Relaxed structures: PdNiSn6

In PdNiSn6, every Ni atom was replaced by Cu, Ag or Au. Each began in the structure of PdNiSn6, and the atoms and the lattice relaxed within its symmetry.

PdNiSn6 (P-1), unstable to distortion according to a learned potential, relaxed in HSE06:
{"group": "P-1", "cell": {"a": 5.724, "b": 6.041, "c": 6.531, "alpha": 71.3, "beta": 68.09, "gamma": 67.95}, "sites": [["Ni", "1a", 0, 0, 0], ["Pd", "1h", 0.5, 0.5, 0.5], ["Sn", "2i", 0.0266, 0.7902, 0.7059], ["Sn", "2i", 0.2635, 0.5934, 0.1823], ["Sn", "2i", 0.4248, 0.0674, 0.7357]]}

PdCuSn6 (P-1), relaxed in HSE06:
{"group": "P-1", "cell": {"a": 6.407, "b": 6.42, "c": 6.507, "alpha": 60.5, "beta": 60.54, "gamma": 60.08}, "sites": [["Cu", "1a", 0, 0, 0], ["Pd", "1h", 0.5, 0.5, 0.5], ["Sn", "2i", 0.0347, 0.7503, 0.7513], ["Sn", "2i", 0.2502, 0.5361, 0.247], ["Sn", "2i", 0.4634, 0.0348, 0.752]]}

PdAgSn6 (P-1), relaxed in HSE06:
{"group": "P-1", "cell": {"a": 4.423, "b": 6.6, "c": 7.003, "alpha": 98.6, "beta": 91.19, "gamma": 103.38}, "sites": [["Ag", "1a", 0, 0, 0], ["Pd", "1h", 0.5, 0.5, 0.5], ["Sn", "2i", 0.0669, 0.5934, 0.7477], ["Sn", "2i", 0.2567, 0.0843, 0.389], ["Sn", "2i", 0.4716, 0.7328, 0.153]]}

PdAuSn6 (R-3), relaxed in PBEsol:
{"group": "R-3", "cell": {"a": 6.569, "c": 15.584}, "sites": [["Au", "3a", 0, 0, 0], ["Pd", "3b", 0, 0, 0.5], ["Sn", "18f", 0.0133, 0.7285, 0.2494]]}

PdAgSn6 (P-1), held on the lattice of PdNiSn6, relaxed in PBEsol:
{"group": "P-1", "cell": {"a": 5.767, "b": 5.917, "c": 6.586, "alpha": 70.48, "beta": 68.13, "gamma": 66.92}, "sites": [["Ag", "1a", 0, 0, 0], ["Pd", "1h", 0.5, 0.5, 0.5], ["Sn", "2i", 0.0418, 0.7742, 0.6907], ["Sn", "2i", 0.2821, 0.551, 0.1966], ["Sn", "2i", 0.4677, 0.0502, 0.7317]]}

PdAgSn6 (P-1), held on the lattice of PdNiSn6, relaxed in HSE06:
{"group": "P-1", "cell": {"a": 5.729, "b": 6.04, "c": 6.533, "alpha": 71.24, "beta": 68.02, "gamma": 67.89}, "sites": [["Ag", "1a", 0, 0, 0], ["Pd", "1h", 0.5, 0.5, 0.5], ["Sn", "2i", 0.0413, 0.7721, 0.6885], ["Sn", "2i", 0.2779, 0.558, 0.1919], ["Sn", "2i", 0.4741, 0.0541, 0.7259]]}
